Relaxed structures: GaAlN2

Biaxial strain was applied to GaAlN2 in the (100) plane. Positive strain is tensile. Indices refer to the conventional cell of the ordered crystal (Pmmn). On the cubic axes of the simpler crystal in which Al and Ga aren't told apart, (100) is of the type {110}. The atoms and the rest of the lattice relaxed, so that the only stress is the imposed one.

GaAlN2 (Pmmn), relaxed in vdW-DF-C09 (SIESTA):
{"group": "Pmmn", "origin": 2, "cell": {"a": 2.949, "b": 4.16, "c": 5.907}, "sites": [["Al", "2b", 0.25, 0.75, 0.8779], ["Ga", "2b", 0.25, 0.75, 0.3728], ["N", "2a", 0.25, 0.25, 0.3656], ["N", "2a", 0.25, 0.25, 0.8835]]}

GaAlN2 (Pmmn), -1% biaxial strain in the (100) plane, relaxed in r2SCAN (VASP):
{"group": "Pmmn", "origin": 2, "cell": {"a": 2.933, "b": 4.087, "c": 5.796}, "sites": [["Al", "2b", 0.25, 0.75, 0.8781], ["Ga", "2b", 0.25, 0.75, 0.3725], ["N", "2a", 0.25, 0.25, 0.3659], ["N", "2a", 0.25, 0.25, 0.8836]]}

GaAlN2 (Pmmn), -1% biaxial strain in the (100) plane, relaxed in PBEsol (Quantum ESPRESSO):
{"group": "Pmmn", "origin": 2, "cell": {"a": 2.937, "b": 4.088, "c": 5.8}, "sites": [["Al", "2b", 0.25, 0.75, 0.8777], ["Ga", "2b", 0.25, 0.75, 0.3726], ["N", "2a", 0.25, 0.25, 0.3663], ["N", "2a", 0.25, 0.25, 0.8831]]}

GaAlN2 (Pmmn), -1% biaxial strain in the (100) plane, relaxed in vdW-DF-C09 (SIESTA):
{"group": "Pmmn", "origin": 2, "cell": {"a": 2.96, "b": 4.118, "c": 5.848}, "sites": [["Al", "2b", 0.25, 0.75, 0.8778], ["Ga", "2b", 0.25, 0.75, 0.3727], ["N", "2a", 0.25, 0.25, 0.3658], ["N", "2a", 0.25, 0.25, 0.8834]]}

GaAlN2 (Pmmn), -2% biaxial strain in the (100) plane, relaxed in r2SCAN (VASP):
{"group": "Pmmn", "origin": 2, "cell": {"a": 2.945, "b": 4.045, "c": 5.738}, "sites": [["Al", "2b", 0.25, 0.75, 0.878], ["Ga", "2b", 0.25, 0.75, 0.3725], ["N", "2a", 0.25, 0.25, 0.366], ["N", "2a", 0.25, 0.25, 0.8835]]}

GaAlN2 (Pmmn), -2% biaxial strain in the (100) plane, relaxed in PBEsol (Quantum ESPRESSO):
{"group": "Pmmn", "origin": 2, "cell": {"a": 2.949, "b": 4.047, "c": 5.742}, "sites": [["Al", "2b", 0.25, 0.75, 0.8777], ["Ga", "2b", 0.25, 0.75, 0.3726], ["N", "2a", 0.25, 0.25, 0.3664], ["N", "2a", 0.25, 0.25, 0.8831]]}

GaAlN2 (Pmmn), -2% biaxial strain in the (100) plane, relaxed in vdW-DF-C09 (SIESTA):
{"group": "Pmmn", "origin": 2, "cell": {"a": 2.971, "b": 4.077, "c": 5.789}, "sites": [["Al", "2b", 0.25, 0.75, 0.8777], ["Ga", "2b", 0.25, 0.75, 0.3726], ["N", "2a", 0.25, 0.25, 0.3659], ["N", "2a", 0.25, 0.25, 0.8835]]}

GaAlN2 (Pmmn), -3% biaxial strain in the (100) plane, relaxed in r2SCAN (VASP):
{"group": "Pmmn", "origin": 2, "cell": {"a": 2.958, "b": 4.004, "c": 5.679}, "sites": [["Al", "2b", 0.25, 0.75, 0.878], ["Ga", "2b", 0.25, 0.75, 0.3725], ["N", "2a", 0.25, 0.25, 0.3661], ["N", "2a", 0.25, 0.25, 0.8834]]}

GaAlN2 (Pmmn), -3% biaxial strain in the (100) plane, relaxed in PBEsol (Quantum ESPRESSO):
{"group": "Pmmn", "origin": 2, "cell": {"a": 2.963, "b": 4.005, "c": 5.683}, "sites": [["Al", "2b", 0.25, 0.75, 0.8777], ["Ga", "2b", 0.25, 0.75, 0.3726], ["N", "2a", 0.25, 0.25, 0.3665], ["N", "2a", 0.25, 0.25, 0.883]]}

GaAlN2 (Pmmn), -3% biaxial strain in the (100) plane, relaxed in vdW-DF-C09 (SIESTA):
{"group": "Pmmn", "origin": 2, "cell": {"a": 2.984, "b": 4.035, "c": 5.73}, "sites": [["Al", "2b", 0.25, 0.75, 0.8777], ["Ga", "2b", 0.25, 0.75, 0.3728], ["N", "2a", 0.25, 0.25, 0.3661], ["N", "2a", 0.25, 0.25, 0.8833]]}

GaAlN2 (Pmmn), -3% biaxial strain in the (100) plane, other dimensions held, relaxed in r2SCAN (VASP):
{"group": "Pmmn", "origin": 2, "cell": {"a": 2.922, "b": 4.004, "c": 5.679}, "sites": [["Al", "2b", 0.25, 0.75, 0.878], ["Ga", "2b", 0.25, 0.75, 0.3724], ["N", "2a", 0.25, 0.25, 0.366], ["N", "2a", 0.25, 0.25, 0.8836]]}

GaAlN2 (Pmmn), -3% biaxial strain in the (100) plane, other dimensions held, relaxed in PBEsol (Quantum ESPRESSO):
{"group": "Pmmn", "origin": 2, "cell": {"a": 2.925, "b": 4.005, "c": 5.683}, "sites": [["Al", "2b", 0.25, 0.75, 0.8776], ["Ga", "2b", 0.25, 0.75, 0.3726], ["N", "2a", 0.25, 0.25, 0.3664], ["N", "2a", 0.25, 0.25, 0.8831]]}

GaAlN2 (Pmmn), -3% biaxial strain in the (100) plane, other dimensions held, relaxed in vdW-DF-C09 (SIESTA):
{"group": "Pmmn", "origin": 2, "cell": {"a": 2.949, "b": 4.035, "c": 5.73}, "sites": [["Al", "2b", 0.25, 0.75, 0.8778], ["Ga", "2b", 0.25, 0.75, 0.3728], ["N", "2a", 0.25, 0.25, 0.366], ["N", "2a", 0.25, 0.25, 0.8833]]}
